Hexagonal CoAu3 from first principles

CoAu3 was derived from MnPd3 (P63/mmc) by replacing Mn by Zn, then replacing Zn by Co, then replacing Pd by Au.

How was it computed?
Structure relaxed by PBEsol in the program VASP. Relaxed separately: the machine-learned potential SevenNet-0.

Computing times, on virtual CPUs of a shared AMD EPYC server
Method | k-points | One run
PBEsol (VASP) | 8×8×9 | not given
r2SCAN+rVV10 (our DFT code) | 8×8×9 | 70 s on 1 CPU
HSE06 (our DFT code) | 7×7×7 | 45 s on 16 CPUs
SevenNet-0 | n/a | under 1 s on 1 CPU
PBEsol+DMFT (w2dynamics) | 10×10×10 | not given
One run is the wall time to compute the 8-atom cell from scratch, at fixed geometry with those k-points, plus any analysis of its bands, orbitals and charges, which differs between methods. DMFT's k-points and times are for primitive cells, which can have fewer atoms, and one run covers its bands and all the iterations of its loop.

The anisotropy is the energy with the spins across an axis, as a mean over such directions, less that with them along it. Here that axis is the crystal's main axis of symmetry. It is the spin-orbit part alone, with no dipolar or shape energy, for a perfectly ordered crystal at 0 K, from the magnetic force theorem on a finer k-mesh than the one listed (in the first method, 13×13×14). In tests on 17 metals, PBEsol gave the measured sign for 16, but came within a factor of two for only 10. Bulk CoAu3 was computed with parallel spins. At its relaxed geometry under PBEsol, the lower of two antiparallel starts ends about 40 meV per magnetic atom lower, so the moment, gap and stability given are not the ground state's. A review of the runs doubts the magnetocrystalline anisotropy (positive for an easy axis) from r2SCAN+rVV10 (our DFT code), as the run may have ended in a false, metastable or unconverged electronic or spin state.

Where are the atoms?
data_CoAu3
_symmetry_space_group_name_H-M 'P63/mmc'
_symmetry_Int_Tables_number 194
_cell_length_a 5.59
_cell_length_b 5.59
_cell_length_c 4.597
_cell_angle_alpha 90
_cell_angle_beta 90
_cell_angle_gamma 120
loop_
_atom_site_label
_atom_site_fract_x
_atom_site_fract_y
_atom_site_fract_z
Co1 0.3333 0.6667 0.25
Au1 0.3396 0.1698 0.25

What does the calculation predict?
Formation energy (eV/atom): PBEsol gives 0.229, SevenNet-0 gives 0.215
Spin moment per atom (μB): PBEsol gives 0.42
Volume per atom (Å³): PBEsol gives 15.55, SevenNet-0 gives 16.77
Magnetocrystalline anisotropy (positive for an easy axis), in meV/atom: PBEsol gives 0.772

It has no band gap in PBEsol, and the states at the Fermi level are mainly Co d. In our DFT code, PBEsol gives a magnetocrystalline anisotropy (positive for an easy axis) of 0.841 meV/atom. r2SCAN+rVV10 in our DFT code disagrees on the magnetocrystalline anisotropy (positive for an easy axis), giving −0.056 meV/atom. Dynamical mean-field theory (PBEsol+DMFT in w2dynamics; U = 7.3 eV and J = 0.88 eV on Co d) describes the paramagnet at 600 K. Such results depend on U and J. The paramagnet is a bad metal, in which d electrons of Co scatter too strongly to form quasiparticles, so it has no mass enhancement. It has unscreened d moments of up to 1.8 μB.

What is known of its stability?
At 0 K, PBEsol finds no imaginary vibration at the zone centre. In PBEsol it is unstable against its elements.